Relaxed structures: K3NaFe2O8

In K3NaFe2O8, one Fe atom in 6 was replaced by Co, Ru or Rh. All runs used one cell of 42 atoms, in which the atoms and the lattice relaxed.

K3NaFe2O8 (P-3m1), spin-polarized, relaxed in r2SCAN:
{"group": "P-3m1", "cell": {"a": 5.771, "c": 7.482}, "sites": [["Fe", "2d", "1/3", "2/3", 0.7773], ["K", "1a", 0, 0, 0], ["K", "2d", "1/3", "2/3", 0.3403], ["Na", "1b", 0, 0, 0.5], ["O", "2d", "1/3", "2/3", 0.9928], ["O", "6i", 0.18, 0.36, 0.6972]]}

K3NaFe2O8 (P-3m1), spin-polarized, relaxed in HSE06:
{"group": "P-3m1", "cell": {"a": 5.84, "c": 7.553}, "sites": [["Fe", "2d", "1/3", "2/3", 0.7742], ["K", "1a", 0, 0, 0], ["K", "2d", "1/3", "2/3", 0.3344], ["Na", "1b", 0, 0, 0.5], ["O", "2d", "1/3", "2/3", 0.9858], ["O", "6i", 0.1826, 0.3652, 0.6965]]}

Co substituting for Fe in K3NaFe2O8 (P-3m1), 1 in 6, spin-polarized, relaxed in r2SCAN (doubtful: the run may have ended in a false, metastable or unconverged electronic or spin state):
{"group": "R3", "cell": {"a": 10.009, "c": 22.451}, "sites": [["Co", "3a", 0, 0, 0.2587], ["Fe", "3a", 0, 0, 0.5923], ["Fe", "3a", 0, 0, 0.9256], ["Fe", "9b", 0, 0.3339, 0.741], ["K", "3a", 0, 0, 0.1133], ["K", "3a", 0, 0, 0.4471], ["K", "3a", 0, 0, 0.7799], ["K", "9b", 0.0001, 0.3319, 0.2202], ["K", "9b", 0.0027, 0.6682, 0.6664], ["Na", "9b", 0.0017, 0.6682, 0.4998], ["O", "3a", 0, 0, 0.3309], ["O", "3a", 0, 0, 0.6642], ["O", "3a", 0, 0, 0.9975], ["O", "9b", 0.0004, 0.4869, 0.1005], ["O", "9b", 0.0009, 0.3355, 0.6691], ["O", "9b", 0.0011, 0.8474, 0.5656], ["O", "9b", 0.153, 0.3335, 0.7677], ["O", "9b", 0.1535, 0.3336, 0.1013], ["O", "9b", 0.1536, 0.1527, 0.8989], ["O", "9b", 0.1578, 0.1576, 0.2329]]}

Co substituting for Fe in K3NaFe2O8 (P-3m1), 1 in 6, spin-polarized, relaxed in PBEsol:
{"group": "R3", "cell": {"a": 9.999, "c": 22.468}, "sites": [["Co", "3a", 0, 0, 0.2593], ["Fe", "3a", 0, 0, 0.5926], ["Fe", "3a", 0, 0, 0.9259], ["Fe", "9b", 0.0005, 0.3337, 0.0741], ["K", "3a", 0, 0, 0.1135], ["K", "3a", 0, 0, 0.4466], ["K", "3a", 0, 0, 0.7794], ["K", "9b", 0.0002, 0.3342, 0.8872], ["K", "9b", 0.003, 0.6682, 0], ["Na", "9b", 0.0008, 0.6668, 0.4998], ["O", "3a", 0, 0, 0.3316], ["O", "3a", 0, 0, 0.6645], ["O", "3a", 0, 0, 0.9979], ["O", "9b", 0.0002, 0.4875, 0.4331], ["O", "9b", 0.0004, 0.8464, 0.5659], ["O", "9b", 0.0004, 0.8465, 0.8992], ["O", "9b", 0.0044, 0.336, 0.0022], ["O", "9b", 0.1533, 0.3334, 0.1017], ["O", "9b", 0.154, 0.3337, 0.4342], ["O", "9b", 0.1546, 0.1538, 0.2321]]}

Co substituting for Fe in K3NaFe2O8 (P-3m1), 1 in 6, spin-polarized, relaxed in r2SCAN+rVV10 (doubtful: the run may have ended in a false, metastable or unconverged electronic or spin state):
{"group": "R3", "cell": {"a": 9.911, "c": 22.281}, "sites": [["Co", "3a", 0, 0, 0.5929], ["Fe", "3a", 0, 0, 0.2598], ["Fe", "3a", 0, 0, 0.9265], ["Fe", "9b", 0.0003, 0.333, 0.4068], ["K", "3a", 0, 0, 0.1145], ["K", "3a", 0, 0, 0.4478], ["K", "3a", 0, 0, 0.7815], ["K", "9b", 0.0014, 0.3347, 0.219], ["K", "9b", 0.0032, 0.669, 0.9998], ["Na", "9b", 0.0018, 0.6684, 0.8331], ["O", "3a", 0, 0, 0.3322], ["O", "3a", 0, 0, 0.6657], ["O", "3a", 0, 0, 0.9989], ["O", "9b", 0.0001, 0.841, 0.5668], ["O", "9b", 0.0006, 0.488, 0.4332], ["O", "9b", 0.0011, 0.8462, 0.8994], ["O", "9b", 0.0027, 0.3354, 0.0011], ["O", "9b", 0.1541, 0.3336, 0.1011], ["O", "9b", 0.1548, 0.3334, 0.434], ["O", "9b", 0.1549, 0.1537, 0.2326]]}

Ru substituting for Fe in K3NaFe2O8 (P-3m1), 1 in 6, spin-polarized, relaxed in r2SCAN:
{"group": "R3", "cell": {"a": 10.041, "c": 22.529}, "sites": [["Fe", "3a", 0, 0, 0.2581], ["Fe", "3a", 0, 0, 0.9262], ["Fe", "9b", 0.0017, 0.3347, 0.4071], ["K", "3a", 0, 0, 0.113], ["K", "3a", 0, 0, 0.445], ["K", "3a", 0, 0, 0.785], ["K", "9b", 0.0002, 0.3363, 0.5524], ["K", "9b", 0.0073, 0.673, 0.0001], ["Na", "9b", 0.0015, 0.6675, 0.8324], ["O", "3a", 0, 0, 0.3298], ["O", "3a", 0, 0, 0.6735], ["O", "3a", 0, 0, 0.9979], ["O", "9b", 0.0004, 0.4864, 0.1012], ["O", "9b", 0.0021, 0.8485, 0.8994], ["O", "9b", 0.0048, 0.3374, 0.3354], ["O", "9b", 0.1525, 0.3336, 0.0992], ["O", "9b", 0.1527, 0.3335, 0.7676], ["O", "9b", 0.1535, 0.1517, 0.2315], ["O", "9b", 0.1628, 0.162, 0.5653], ["Ru", "3a", 0, 0, 0.5968]]}

Ru substituting for Fe in K3NaFe2O8 (P-3m1), 1 in 6, spin-polarized, relaxed in PBEsol:
{"group": "R3", "cell": {"a": 10.047, "c": 22.535}, "sites": [["Fe", "3a", 0, 0, 0.2581], ["Fe", "3a", 0, 0, 0.9262], ["Fe", "9b", 0.0015, 0.3345, 0.407], ["K", "3a", 0, 0, 0.1123], ["K", "3a", 0, 0, 0.4442], ["K", "3a", 0, 0, 0.7847], ["K", "9b", 0.0002, 0.3368, 0.5529], ["K", "9b", 0.0078, 0.6737, 0.0001], ["Na", "9b", 0.0013, 0.6671, 0.8324], ["O", "3a", 0, 0, 0.33], ["O", "3a", 0, 0, 0.6739], ["O", "3a", 0, 0, 0.998], ["O", "9b", 0.001, 0.4868, 0.1012], ["O", "9b", 0.0022, 0.8482, 0.8994], ["O", "9b", 0.0053, 0.338, 0.3351], ["O", "9b", 0.153, 0.3338, 0.7677], ["O", "9b", 0.1532, 0.3336, 0.0988], ["O", "9b", 0.154, 0.1521, 0.2316], ["O", "9b", 0.1629, 0.1618, 0.5657], ["Ru", "3a", 0, 0, 0.5971]]}

Ru substituting for Fe in K3NaFe2O8 (P-3m1), 1 in 6, spin-polarized, relaxed in r2SCAN+rVV10:
{"group": "R3", "cell": {"a": 9.94, "c": 22.364}, "sites": [["Fe", "3a", 0, 0, 0.5937], ["Fe", "3a", 0, 0, 0.9257], ["Fe", "9b", 0.0019, 0.3349, 0.0729], ["K", "3a", 0, 0, 0.1131], ["K", "3a", 0, 0, 0.4528], ["K", "3a", 0, 0, 0.7807], ["K", "9b", 0.0002, 0.3355, 0.2179], ["K", "9b", 0.0071, 0.6726, 0.6668], ["Na", "9b", 0.0017, 0.6676, 0.499], ["O", "3a", 0, 0, 0.3418], ["O", "3a", 0, 0, 0.6658], ["O", "3a", 0, 0, 0.9979], ["O", "9b", 0, 0.4875, 0.7674], ["O", "9b", 0.0021, 0.8473, 0.5665], ["O", "9b", 0.005, 0.3374, 0.0007], ["O", "9b", 0.1534, 0.3335, 0.7656], ["O", "9b", 0.1541, 0.3333, 0.4337], ["O", "9b", 0.1547, 0.1529, 0.8987], ["O", "9b", 0.1637, 0.1631, 0.2322], ["Ru", "3a", 0, 0, 0.2645]]}

Ru substituting for Fe in K3NaFe2O8 (P-3m1), 1 in 6, spin-polarized, relaxed in HSE06:
{"group": "R3", "cell": {"a": 10.167, "c": 22.73}, "sites": [["Fe", "3a", 0, 0, 0.257], ["Fe", "3a", 0, 0, 0.9251], ["Fe", "9b", 0.0011, 0.3343, 0.4081], ["K", "3a", 0, 0, 0.111], ["K", "3a", 0, 0, 0.4427], ["K", "3a", 0, 0, 0.7827], ["K", "9b", 0.0002, 0.3371, 0.5542], ["K", "9b", 0.0064, 0.6726, 0.0001], ["Na", "9b", 0.0001, 0.6674, 0.166], ["O", "3a", 0, 0, 0.3275], ["O", "3a", 0, 0, 0.671], ["O", "3a", 0, 0, 0.9955], ["O", "9b", 0, 0.3286, 0.671], ["O", "9b", 0.0013, 0.4837, 0.1015], ["O", "9b", 0.0028, 0.8516, 0.8991], ["O", "9b", 0.1499, 0.3341, 0.7683], ["O", "9b", 0.1505, 0.3334, 0.099], ["O", "9b", 0.151, 0.1487, 0.2312], ["O", "9b", 0.1606, 0.1593, 0.5654], ["Ru", "3a", 0, 0, 0.5955]]}

Rh substituting for Fe in K3NaFe2O8 (P-3m1), 1 in 6, spin-polarized, relaxed in r2SCAN:
{"group": "R3", "cell": {"a": 10.029, "c": 22.548}, "sites": [["Fe", "3a", 0, 0, 0.593], ["Fe", "3a", 0, 0, 0.9249], ["Fe", "9b", 0.0019, 0.3348, 0.0737], ["K", "3a", 0, 0, 0.1131], ["K", "3a", 0, 0, 0.4524], ["K", "3a", 0, 0, 0.7796], ["K", "9b", 0.0002, 0.3345, 0.2191], ["K", "9b", 0.0091, 0.6735, 0.6667], ["Na", "9b", 0.0024, 0.6681, 0.4988], ["O", "3a", 0, 0, 0.3415], ["O", "3a", 0, 0, 0.6645], ["O", "3a", 0, 0, 0.9966], ["O", "9b", 0, 0.4865, 0.1003], ["O", "9b", 0, 0.4855, 0.4326], ["O", "9b", 0.0029, 0.8488, 0.5661], ["O", "9b", 0.0052, 0.3363, 0.002], ["O", "9b", 0.1531, 0.3337, 0.1013], ["O", "9b", 0.154, 0.1515, 0.8983], ["O", "9b", 0.1626, 0.1617, 0.2309], ["Rh", "3a", 0, 0, 0.2646]]}

Rh substituting for Fe in K3NaFe2O8 (P-3m1), 1 in 6, spin-polarized, relaxed in PBEsol:
{"group": "R3", "cell": {"a": 10.037, "c": 22.557}, "sites": [["Fe", "3a", 0, 0, 0.5929], ["Fe", "3a", 0, 0, 0.925], ["Fe", "9b", 0.0018, 0.3346, 0.0736], ["K", "3a", 0, 0, 0.1124], ["K", "3a", 0, 0, 0.452], ["K", "3a", 0, 0, 0.7789], ["K", "9b", 0.0002, 0.3345, 0.2197], ["K", "9b", 0.0109, 0.6749, 0.6667], ["Na", "9b", 0.0024, 0.668, 0.4988], ["O", "3a", 0, 0, 0.3417], ["O", "3a", 0, 0, 0.6646], ["O", "3a", 0, 0, 0.9968], ["O", "9b", 0.0002, 0.4861, 0.4326], ["O", "9b", 0.0036, 0.8488, 0.566], ["O", "9b", 0.0051, 0.3354, 0.0018], ["O", "9b", 0.1532, 0.3334, 0.1014], ["O", "9b", 0.1537, 0.3335, 0.4334], ["O", "9b", 0.1547, 0.1516, 0.8984], ["O", "9b", 0.1624, 0.1617, 0.2312], ["Rh", "3a", 0, 0, 0.2649]]}

Rh substituting for Fe in K3NaFe2O8 (P-3m1), 1 in 6, spin-polarized, relaxed in r2SCAN+rVV10:
{"group": "R3", "cell": {"a": 9.928, "c": 22.379}, "sites": [["Fe", "3a", 0, 0, 0.2591], ["Fe", "3a", 0, 0, 0.9272], ["Fe", "9b", 0.0022, 0.335, 0.4061], ["K", "3a", 0, 0, 0.1141], ["K", "3a", 0, 0, 0.4476], ["K", "3a", 0, 0, 0.787], ["K", "9b", 0.0002, 0.3342, 0.5513], ["K", "9b", 0.0085, 0.6729, 0], ["Na", "9b", 0.0025, 0.6681, 0.8321], ["O", "3a", 0, 0, 0.3313], ["O", "3a", 0, 0, 0.6763], ["O", "3a", 0, 0, 0.9993], ["O", "9b", 0, 0.4864, 0.7656], ["O", "9b", 0.0003, 0.488, 0.4332], ["O", "9b", 0.0026, 0.8473, 0.9], ["O", "9b", 0.0056, 0.3366, 0.334], ["O", "9b", 0.1547, 0.334, 0.4342], ["O", "9b", 0.155, 0.1529, 0.2321], ["O", "9b", 0.1634, 0.1626, 0.5645], ["Rh", "3a", 0, 0, 0.599]]}
